Computed properties of Co3IrSb4P4 (P1)

This crystal was built from IrSbP (P21/c) by replacing 75% of the Ir by Co in an ordered pattern.

We optimised the atoms and lattice with plane-wave HSE06 in VASP. For comparison we relaxed it with r2SCAN (VASP).

Computing times, on virtual CPUs of a shared Intel Xeon server
Method | k-points | One run
HSE06 (VASP) | 3×3×3 | 9.6 min on 16 CPUs
r2SCAN (VASP) | 5×5×5 | 3.3 min on 8 CPUs
SCAN (VASP) | 5×5×5 | 11 min on 4 CPUs
sX-LDA (VASP) | 3×3×3 | 9.4 min on 16 CPUs
One run is the wall time to compute the 12-atom cell from scratch, at fixed geometry with those k-points, plus any analysis of its bands, orbitals and charges, which differs between methods. Semilocal runs correct the energies, forces and stresses of HSE06 (VASP) for a coarse k-mesh, and a single run's time leaves them out.

The properties listed below are for a state with no moment on Co. Spin-orbit coupling is left out of the properties listed below, though the crystal holds Ir and Sb. The formation energy's elemental references include orthorhombic P. The HSE06 k-mesh is coarse, which can put its gap about 0.05 eV off.

data_Co3IrSb4P4
_symmetry_space_group_name_H-M 'P1'
_symmetry_Int_Tables_number 1
_cell_length_a 5.983
_cell_length_b 6.043
_cell_length_c 6.05
_cell_angle_alpha 115.03
_cell_angle_beta 90.01
_cell_angle_gamma 90.01
loop_
_atom_site_label
_atom_site_fract_x
_atom_site_fract_y
_atom_site_fract_z
P1 0.3695 0.1409 0.3339
P2 0.6398 0.8547 0.6649
P3 0.856 0.8428 0.1633
P4 0.1435 0.1434 0.8223
Sb1 0.8695 0.3521 0.6531
Sb2 0.1298 0.6689 0.3674
Sb3 0.3723 0.6556 0.8591
Sb4 0.6187 0.3439 0.1367
Co1 0.4844 0.2016 0.7018
Co2 0.5179 0.7939 0.2958
Co3 0.9817 0.7971 0.796
Ir1 0.0169 0.2052 0.2058

At 0 K, the machine-learned potential PET-OMat-S+D3(BJ) finds no imaginary vibration at the zone centre. Its HSE06 energy of mixing from IrSbP and CoSbP in the P21/c structure is +17 meV/atom.

Band gap (eV): HSE06 gives 0.59, r2SCAN gives 0.27
Formation energy (eV/atom): HSE06 gives −0.392, r2SCAN gives −0.395
Volume per atom (Å³): HSE06 gives 16.52, r2SCAN gives 16.91

In HSE06 the gap is indirect. sX-LDA typically makes a semiconductor's gap 0.5 eV too narrow. The hybrid sX-LDA in the program VASP disagrees on the band gap, giving 0.00 eV.